Relaxed structures: LiNbO3

Biaxial strain was applied to LiNbO3 in the (11-20) plane. Positive strain is tensile. The atoms and the rest of the lattice relaxed, so that the only stress is the imposed one.

LiNbO3 (R-3c), -0.5% biaxial strain in the (11-20) plane, relaxed in PBEsol (VASP):
{"group": "C2/c", "cell": {"a": 8.933, "b": 5.199, "c": 5.415, "beta": 123.36}, "sites": [["Li", "4e", 0, 0.2499, 0.75], ["Nb", "4d", 0.25, 0.25, 0.5], ["O", "4e", 0, 0.1282, 0.25], ["O", "8f", 0.1892, 0.4406, 0.7493]]}

LiNbO3 (R-3c), -1% biaxial strain in the (11-20) plane, relaxed in PBEsol (VASP):
{"group": "C2/c", "cell": {"a": 8.888, "b": 5.216, "c": 5.388, "beta": 123.36}, "sites": [["Li", "4e", 0, 0.2495, 0.75], ["Nb", "4d", 0.25, 0.25, 0.5], ["O", "4e", 0, 0.1266, 0.25], ["O", "8f", 0.1886, 0.4406, 0.7492]]}

LiNbO3 (R-3c), -1.5% biaxial strain in the (11-20) plane, relaxed in PBEsol (VASP):
{"group": "C2/c", "cell": {"a": 8.844, "b": 5.232, "c": 5.361, "beta": 123.36}, "sites": [["Li", "4e", 0, 0.249, 0.75], ["Nb", "4d", 0.25, 0.25, 0.5], ["O", "4e", 0, 0.125, 0.25], ["O", "8f", 0.188, 0.4407, 0.7492]]}

LiNbO3 (R-3c), -1.5% biaxial strain in the (11-20) plane, other dimensions held, relaxed in PBEsol (VASP):
{"group": "C2/c", "cell": {"a": 8.844, "b": 5.184, "c": 5.361, "beta": 123.36}, "sites": [["Li", "4e", 0, 0.2492, 0.75], ["Nb", "4d", 0.25, 0.25, 0.5], ["O", "4e", 0, 0.124, 0.25], ["O", "8f", 0.1874, 0.4388, 0.7498]]}
